Relaxed structures: Mg3Pt12Ag

One point defect at a time was put into Mg3Pt12Ag: Pt vacancy (site 1 of 5); Pt vacancy (site 3 of 5); N interstitial. The perfect cell has 32 atoms. Its lattice was held, and the atoms relaxed.

Mg3Pt12Ag (P4/mmm), relaxed in r2SCAN:
{"group": "P4/mmm", "cell": {"a": 3.936, "c": 15.768}, "sites": [["Ag", "1b", 0, 0, 0.5], ["Mg", "1a", 0, 0, 0], ["Mg", "2g", 0, 0, 0.2484], ["Pt", "1c", 0.5, 0.5, 0], ["Pt", "1d", 0.5, 0.5, 0.5], ["Pt", "2h", 0.5, 0.5, 0.2482], ["Pt", "4i", 0, 0.5, 0.1241], ["Pt", "4i", 0, 0.5, 0.3718]]}

Mg3Pt12Ag (P4/mmm), relaxed in PBEsol:
{"group": "P4/mmm", "cell": {"a": 3.916, "c": 15.687}, "sites": [["Ag", "1b", 0, 0, 0.5], ["Mg", "1a", 0, 0, 0], ["Mg", "2g", 0, 0, 0.2485], ["Pt", "1c", 0.5, 0.5, 0], ["Pt", "1d", 0.5, 0.5, 0.5], ["Pt", "2h", 0.5, 0.5, 0.2487], ["Pt", "4i", 0, 0.5, 0.1243], ["Pt", "4i", 0, 0.5, 0.3726]]}

Mg3Pt12Ag (P4/mmm), relaxed in r2SCAN+SOC:
{"group": "P4/mmm", "cell": {"a": 3.934, "c": 15.767}, "sites": [["Ag", "1b", 0, 0, 0.5], ["Mg", "1a", 0, 0, 0], ["Mg", "2g", 0, 0, 0.2482], ["Pt", "1c", 0.5, 0.5, 0], ["Pt", "1d", 0.5, 0.5, 0.5], ["Pt", "2h", 0.5, 0.5, 0.2482], ["Pt", "4i", 0, 0.5, 0.124], ["Pt", "4i", 0, 0.5, 0.3718]]}

A neutral Pt vacancy (site 1 of 5) in Mg3Pt12Ag (P4/mmm), 32-atom cell, relaxed in r2SCAN:
{"group": "I4/mmm", "cell": {"a": 5.567, "c": 31.535}, "sites": [["Ag", "4d", 0, 0.5, 0.25], ["Mg", "4c", 0, 0.5, 0], ["Mg", "8g", 0, 0.5, 0.1239], ["Pt", "2b", 0, 0, 0.5], ["Pt", "4e", 0, 0, 0.1231], ["Pt", "4e", 0, 0, 0.2495], ["Pt", "4e", 0, 0, 0.3761], ["Pt", "16m", 0.2465, 0.2465, 0.0614], ["Pt", "16m", 0.2499, 0.2499, 0.3143]]}

A neutral Pt vacancy (site 1 of 5) in Mg3Pt12Ag (P4/mmm), 32-atom cell, relaxed in PBEsol:
{"group": "I4/mmm", "cell": {"a": 5.538, "c": 31.374}, "sites": [["Ag", "4d", 0, 0.5, 0.25], ["Mg", "4c", 0, 0.5, 0], ["Mg", "8g", 0, 0.5, 0.124], ["Pt", "2b", 0, 0, 0.5], ["Pt", "4e", 0, 0, 0.1234], ["Pt", "4e", 0, 0, 0.2496], ["Pt", "4e", 0, 0, 0.3758], ["Pt", "16m", 0.2468, 0.2468, 0.0617], ["Pt", "16m", 0.2499, 0.2499, 0.3139]]}

A neutral Pt vacancy (site 1 of 5) in Mg3Pt12Ag (P4/mmm), 32-atom cell, relaxed in r2SCAN+SOC:
{"group": "I4/mmm", "cell": {"a": 5.563, "c": 31.534}, "sites": [["Ag", "4d", 0, 0.5, 0.25], ["Mg", "4c", 0, 0.5, 0], ["Mg", "8g", 0, 0.5, 0.1238], ["Pt", "2b", 0, 0, 0.5], ["Pt", "4e", 0, 0, 0.1231], ["Pt", "4e", 0, 0, 0.2495], ["Pt", "4e", 0, 0, 0.3762], ["Pt", "16m", 0.2467, 0.2467, 0.0615], ["Pt", "16m", 0.25, 0.25, 0.1856]]}

A neutral Pt vacancy (site 3 of 5) in Mg3Pt12Ag (P4/mmm), 32-atom cell, relaxed in r2SCAN:
{"group": "I4mm", "cell": {"a": 5.567, "c": 31.535}, "sites": [["Ag", "4b", 0, 0.5, 0.2493], ["Mg", "4b", 0, 0.5, 0.0005], ["Mg", "4b", 0, 0.5, 0.1243], ["Mg", "4b", 0, 0.5, 0.3756], ["Pt", "2a", 0, 0, 0.0009], ["Pt", "2a", 0, 0, 0.2488], ["Pt", "2a", 0, 0, 0.3756], ["Pt", "2a", 0, 0, 0.5002], ["Pt", "2a", 0, 0, 0.6241], ["Pt", "2a", 0, 0, 0.7507], ["Pt", "2a", 0, 0, 0.8763], ["Pt", "8c", 0.2468, 0.2468, 0.1852], ["Pt", "8c", 0.2468, 0.2468, 0.0626], ["Pt", "8c", 0.2498, 0.2498, 0.4382], ["Pt", "8c", 0.25, 0.25, 0.3139]]}

A neutral Pt vacancy (site 3 of 5) in Mg3Pt12Ag (P4/mmm), 32-atom cell, relaxed in PBEsol:
{"group": "I4mm", "cell": {"a": 5.538, "c": 31.374}, "sites": [["Ag", "4b", 0, 0.5, 0.2494], ["Mg", "4b", 0, 0.5, 0.0004], ["Mg", "4b", 0, 0.5, 0.1244], ["Mg", "4b", 0, 0.5, 0.3756], ["Pt", "2a", 0, 0, 0.0009], ["Pt", "2a", 0, 0, 0.249], ["Pt", "2a", 0, 0, 0.3754], ["Pt", "2a", 0, 0, 0.5002], ["Pt", "2a", 0, 0, 0.6243], ["Pt", "2a", 0, 0, 0.7505], ["Pt", "2a", 0, 0, 0.876], ["Pt", "8c", 0.2471, 0.2471, 0.0626], ["Pt", "8c", 0.2472, 0.2472, 0.1857], ["Pt", "8c", 0.2498, 0.2498, 0.4381], ["Pt", "8c", 0.2499, 0.2499, 0.8136]]}

A neutral Pt vacancy (site 3 of 5) in Mg3Pt12Ag (P4/mmm), 32-atom cell, relaxed in r2SCAN+SOC:
{"group": "I4mm", "cell": {"a": 5.563, "c": 31.534}, "sites": [["Ag", "4b", 0, 0.5, 0.2493], ["Mg", "4b", 0, 0.5, 0.0004], ["Mg", "4b", 0, 0.5, 0.1242], ["Mg", "4b", 0, 0.5, 0.3757], ["Pt", "2a", 0, 0, 0.0009], ["Pt", "2a", 0, 0, 0.2488], ["Pt", "2a", 0, 0, 0.3758], ["Pt", "2a", 0, 0, 0.5002], ["Pt", "2a", 0, 0, 0.624], ["Pt", "2a", 0, 0, 0.7507], ["Pt", "2a", 0, 0, 0.8763], ["Pt", "8c", 0.2469, 0.2469, 0.0625], ["Pt", "8c", 0.247, 0.247, 0.1852], ["Pt", "8c", 0.2499, 0.2499, 0.314], ["Pt", "8c", 0.2499, 0.2499, 0.4382]]}

A neutral N interstitial in Mg3Pt12Ag (P4/mmm), 32-atom cell, relaxed in r2SCAN:
{"group": "I4mm", "cell": {"a": 5.567, "c": 31.535}, "sites": [["Ag", "4b", 0, 0.5, 0.2498], ["Mg", "4b", 0, 0.5, 0.0012], ["Mg", "4b", 0, 0.5, 0.1228], ["Mg", "4b", 0, 0.5, 0.3797], ["N", "2a", 0, 0, 0.2988], ["Pt", "2a", 0, 0, 0.0013], ["Pt", "2a", 0, 0, 0.1229], ["Pt", "2a", 0, 0, 0.2385], ["Pt", "2a", 0, 0, 0.3819], ["Pt", "2a", 0, 0, 0.5015], ["Pt", "2a", 0, 0, 0.6217], ["Pt", "2a", 0, 0, 0.7488], ["Pt", "2a", 0, 0, 0.8788], ["Pt", "8c", 0.245, 0.245, 0.6827], ["Pt", "8c", 0.2465, 0.2465, 0.8174], ["Pt", "8c", 0.2489, 0.2489, 0.9409], ["Pt", "8c", 0.2495, 0.2495, 0.0619]]}

A neutral N interstitial in Mg3Pt12Ag (P4/mmm), 32-atom cell, relaxed in PBEsol:
{"group": "I4mm", "cell": {"a": 5.538, "c": 31.374}, "sites": [["Ag", "4b", 0, 0.5, 0.2495], ["Mg", "4b", 0, 0.5, 0.0011], ["Mg", "4b", 0, 0.5, 0.123], ["Mg", "4b", 0, 0.5, 0.3794], ["N", "2a", 0, 0, 0.3008], ["Pt", "2a", 0, 0, 0.0013], ["Pt", "2a", 0, 0, 0.1232], ["Pt", "2a", 0, 0, 0.2399], ["Pt", "2a", 0, 0, 0.3811], ["Pt", "2a", 0, 0, 0.5014], ["Pt", "2a", 0, 0, 0.6222], ["Pt", "2a", 0, 0, 0.7485], ["Pt", "2a", 0, 0, 0.8785], ["Pt", "8c", 0.2453, 0.2453, 0.8165], ["Pt", "8c", 0.2458, 0.2458, 0.6833], ["Pt", "8c", 0.2491, 0.2491, 0.9407], ["Pt", "8c", 0.2496, 0.2496, 0.062]]}

A neutral N interstitial in Mg3Pt12Ag (P4/mmm), 32-atom cell, relaxed in r2SCAN+SOC:
{"group": "I4mm", "cell": {"a": 5.563, "c": 31.534}, "sites": [["Ag", "4b", 0, 0.5, 0.2499], ["Mg", "4b", 0, 0.5, 0.0012], ["Mg", "4b", 0, 0.5, 0.1227], ["Mg", "4b", 0, 0.5, 0.3796], ["N", "2a", 0, 0, 0.2988], ["Pt", "2a", 0, 0, 0.0014], ["Pt", "2a", 0, 0, 0.123], ["Pt", "2a", 0, 0, 0.2384], ["Pt", "2a", 0, 0, 0.3819], ["Pt", "2a", 0, 0, 0.5014], ["Pt", "2a", 0, 0, 0.6218], ["Pt", "2a", 0, 0, 0.7488], ["Pt", "2a", 0, 0, 0.8787], ["Pt", "8c", 0.2449, 0.2449, 0.6828], ["Pt", "8c", 0.2464, 0.2464, 0.8174], ["Pt", "8c", 0.2488, 0.2488, 0.9409], ["Pt", "8c", 0.2495, 0.2495, 0.0619]]}
